Orthorhombic EuIn2 from first principles

EuIn2 was derived from EuCd2 (Imma) by replacing Cd by In.

Structure relaxed by PBEsol in our DFT code. Also run on that structure: PBEsol+U (VASP; U = 6 eV on Eu f). Relaxed separately: the machine-learned potential MACE-MPA-0.

Computing times, on virtual CPUs of a shared AMD EPYC server
Method | k-points | One run
PBEsol (our DFT code) | 9×9×9 | 1.7 min on 2 CPUs
PBEsol+U (VASP) | 9×9×9 | not given
r2SCAN (our DFT code) | 9×9×9 | 74 s on 2 CPUs
r2SCAN (VASP) | 9×9×9 | not given
MACE-MPA-0 | n/a | under 1 s on 1 CPU
One run is the wall time to compute the 6-atom cell from scratch, at fixed geometry with those k-points, plus any analysis of its bands, orbitals and charges, which differs between methods.

PBEsol: Without U the 4f levels lie too near the Fermi level. PBEsol+U: An open 4f shell can settle in one of several states. Bulk EuIn2 was computed with parallel spins. At its relaxed geometry under PBEsol, the lower of two antiparallel starts ends within 15 meV per magnetic atom, so the true order is left open.

The crystal is orthorhombic (Imma). Its primitive cell in JSON:
{"lattice_angstrom": [[-2.4758, 3.7901, 4.2748], [2.4758, -3.7901, 4.2748], [2.4758, 3.7901, -4.2748]], "species": ["In", "In", "In", "In", "Eu", "Eu"], "fractional": [[0.2078, 0.6637, 0.5441], [0.7922, 0.3363, 0.4559], [0.6196, 0.6637, 0.9559], [0.3804, 0.3363, 0.0441], [0.781, 0.031, 0.75], [0.219, 0.969, 0.25]]}

Method | Formation energy (eV/atom) | Spin moment per atom (μB) | Volume per atom (Å³) | Bulk modulus (GPa)
PBEsol | −0.527 | 2.38 | 26.74 | 44
PBEsol+U | n/a | 2.40 | n/a | n/a
MACE-MPA-0 | −0.479 | n/a | 28.73 | 37

It has no band gap in PBEsol, and the states at the Fermi level are mainly Eu f. The hybrid HSE06 in our DFT code has no result, as it relaxes the parent to another structure. The hybrid HSEsol in our DFT code has no result, as it relaxes the parent to another structure.

At 0 K, PBEsol finds no imaginary vibration at the zone centre.